Computed properties of La6Sb2Se3S (C2)

This crystal was built from La3PSe2 (Immm) by replacing 25% of the Se by S in an ordered pattern, then replacing P by Sb.

Our DFT code relaxed the cell in r2SCAN, with our DFT code's soft PAW datasets, plane waves to 500 eV, Gaussian smearing of 0.1 eV. A copy was also relaxed with the hybrid HSE06 (our DFT code), PBEsol (our DFT code) and the machine-learned potential PET-OMat-S.

Computing times, on virtual CPUs of a shared AMD EPYC server
Method | k-points | One run
r2SCAN (our DFT code) | 5×5×5 | 3.1 min on 1 CPU
PBEsol (our DFT code) | 5×5×5 | 2.2 min on 1 CPU
r2SCAN+D4+SOC (our DFT code) | 5×5×5 | 3 min on 6 CPUs
r2SCAN-L (VASP) | 5×5×5 | not given
HSEsol (our DFT code) | 5×5×5 | 1.8 min on 8 CPUs
HSE06 (our DFT code) | 5×5×5 | 2 min on 8 CPUs
PET-OMat-S | n/a | under 1 s on 1 CPU
One run is the wall time to compute the 12-atom cell from scratch, at fixed geometry with those k-points, plus any analysis of its bands, orbitals and charges, which differs between methods.

The formation energy's elemental references include the S8 molecule. HSE06 tends to make a metal's bands too wide and its moments too large, so a GGA is often nearer to measurement. The density of states is a broadened average over interpolated bands, and can be 20% or more from the value at the Fermi level itself.

The crystal is monoclinic (C2). Its primitive cell in POSCAR format:
La6Sb2Se3S
1.0
4.4117 6.2523 0
4.4154 -6.2549 0
-2.2058 -3.1261 -6.5796
Sb S Se La
2 1 3 6
Direct
0.2499 0.75 0.9998
0.7526 0.25 0.0051
0.585 0.75 0.67
0.0852 0.25 0.6704
0.9148 0.75 0.3297
0.4128 0.25 0.3257
0.9911 0.995 0.9926
0.5015 0.505 0.9926
0.1811 0.5043 0.3522
0.6711 0.9957 0.3522
0.334 0.9954 0.6547
0.8208 0.5046 0.6547

Property | r2SCAN | HSE06 | PBEsol | PET-OMat-S
Formation energy (eV/atom) | −2.035 | −1.989 | −1.789 | −1.763
Volume per atom (Å³) | 30.27 | 29.85 | 28.92 | 30.18
Bulk modulus (GPa) | n/a | n/a | 70 | 62
Density of states within 0.4 eV of E_F (states/eV per atom) | 0.52 | 0.41 | 0.52 | n/a
Shear modulus (GPa) | n/a | n/a | 36 | 30
Debye temperature from elasticity (K) | n/a | n/a | 255 | 234
Highest phonon at Γ (cm⁻¹) | 217 | n/a | 227 | 212

It has no band gap in r2SCAN. It has none in HSEsol or HSE06 either.

At 0 K, r2SCAN finds no imaginary vibration at the zone centre.